Relaxed structures: InI

The crystal structure of InI was changed from Cmcm to zinc blende, wurtzite or rocksalt. The composition was held, and the atoms and the lattice relaxed within each structure's symmetry.

InI (Cmcm), relaxed in PBE (GPAW):
{"group": "Cmcm", "cell": {"a": 4.866, "b": 12.99, "c": 4.907}, "sites": [["I", "4c", 0, 0.144, 0.25], ["In", "4c", 0, 0.3952, 0.25]]}

InI (Cmcm), relaxed in SCAN (VASP):
{"group": "Cmcm", "cell": {"a": 4.91, "b": 12.964, "c": 4.778}, "sites": [["I", "4c", 0, 0.1481, 0.75], ["In", "4c", 0, 0.395, 0.75]]}

InI (F-43m), unstable to distortion according to a learned potential, relaxed in r2SCAN (VASP):
{"group": "F-43m", "cell": {"a": 7.838}, "sites": [["I", "4d", 0.25, 0.25, 0.75], ["In", "4a", 0, 0, 0]]}

InI (F-43m), unstable to distortion according to a learned potential, relaxed in PBEsol (VASP):
{"group": "F-43m", "cell": {"a": 7.698}, "sites": [["I", "4d", 0.25, 0.25, 0.75], ["In", "4a", 0, 0, 0]]}

InI (F-43m), unstable to distortion according to a learned potential, relaxed in PBE (GPAW):
{"group": "F-43m", "cell": {"a": 7.876}, "sites": [["I", "4d", 0.25, 0.25, 0.75], ["In", "4a", 0, 0, 0]]}

InI (F-43m), unstable to distortion according to a learned potential, relaxed in SCAN (VASP):
{"group": "F-43m", "cell": {"a": 7.843}, "sites": [["I", "4d", 0.25, 0.25, 0.75], ["In", "4a", 0, 0, 0]]}

InI (P63/mmc), relaxed in r2SCAN (VASP):
{"group": "P6_3/mmc", "cell": {"a": 5.939, "c": 6.959}, "sites": [["I", "2c", "1/3", "2/3", 0.25], ["In", "2d", "1/3", "2/3", 0.75]]}

InI (P63/mmc), relaxed in PBEsol (VASP):
{"group": "P6_3/mmc", "cell": {"a": 5.81, "c": 6.808}, "sites": [["I", "2c", "1/3", "2/3", 0.25], ["In", "2d", "1/3", "2/3", 0.75]]}

InI (P63/mmc), relaxed in PBE (GPAW):
{"group": "P6_3/mmc", "cell": {"a": 5.962, "c": 7.005}, "sites": [["I", "2c", "1/3", "2/3", 0.25], ["In", "2d", "1/3", "2/3", 0.75]]}

InI (P63/mmc), relaxed in SCAN (VASP):
{"group": "P6_3/mmc", "cell": {"a": 5.936, "c": 6.944}, "sites": [["I", "2c", "1/3", "2/3", 0.25], ["In", "2d", "1/3", "2/3", 0.75]]}

InI (Fm-3m), relaxed in r2SCAN (VASP):
{"group": "Fm-3m", "cell": {"a": 6.976}, "sites": [["I", "4b", 0, 0, 0.5], ["In", "4a", 0, 0, 0]]}

InI (Fm-3m), relaxed in PBE (GPAW):
{"group": "Fm-3m", "cell": {"a": 7.021}, "sites": [["I", "4b", 0, 0, 0.5], ["In", "4a", 0, 0, 0]]}

InI (Fm-3m), relaxed in SCAN (VASP):
{"group": "Fm-3m", "cell": {"a": 6.961}, "sites": [["I", "4b", 0, 0, 0.5], ["In", "4a", 0, 0, 0]]}
